Crystal record: Hf2WSe5Te (P3m1)

This crystal was modelled from Hf2TiSe5Te (P3m1; itself made from HfSe2 by substitution) by replacing Ti by W.

Structure relaxed by r2SCAN+rVV10 in our DFT code. Also run on that structure: the hybrid HSE06 (our DFT code). Relaxed separately: rVV10 (our DFT code).

Computing times, on virtual CPUs of a shared AMD EPYC server
Method | k-points | One run
r2SCAN+rVV10 (our DFT code) | 9×9×2 | 82 s on 1 CPU
rVV10 (our DFT code) | 9×9×2 | 51 s on 1 CPU
MS-PBEl (VASP) | 9×9×2 | not given
SCAN (VASP) | 9×9×2 | not given
HSE06 (our DFT code) | 9×9×2 | 1.8 min on 8 CPUs
One run is the wall time to compute the 9-atom cell from scratch, at fixed geometry with those k-points, plus any analysis of its bands, orbitals and charges, which differs between methods.

A machine-learned potential finds that this structure, once disturbed, distorts and gains at least 58 meV per atom. HSE06 tends to make a metal's bands too wide and its moments too large, so a GGA is often nearer to measurement. The density of states is a broadened average over interpolated bands, and can be 20% or more from the value at the Fermi level itself.

The crystal is trigonal, P3m1 (No. 156), with a = 3.659 Å, c = 18.891 Å. Its sites are W 1a (0, 0, 0.6653); Se 1c (2/3, 1/3, 0.2581), 1c (2/3, 1/3, 0.5861), 1b (1/3, 2/3, 0.4275), 1c (2/3, 1/3, 0.9028), 1b (1/3, 2/3, 0.7447); Te 1b (1/3, 2/3, 0.0873); Hf 1a (0, 0, 0.9854), 1a (0, 0, 0.3428).

Formation energy (eV/atom): r2SCAN+rVV10 gives −0.965, rVV10 gives −0.771
Volume per atom (Å³): r2SCAN+rVV10 gives 24.33, rVV10 gives 24.99
Bulk modulus (GPa): rVV10 gives 37
Density of states at E_F (states/eV per atom): r2SCAN+rVV10 gives 0.29, HSE06 gives 0.22, rVV10 gives 0.33
Shear modulus (GPa): rVV10 gives 24
Highest phonon at Γ (cm⁻¹): r2SCAN+rVV10 gives 241, rVV10 gives 225

It has no band gap in r2SCAN+rVV10, and the states at the Fermi level are mainly W d and Hf d. It has none in HSE06 either.

At 0 K, r2SCAN+rVV10 finds no imaginary vibration at the zone centre.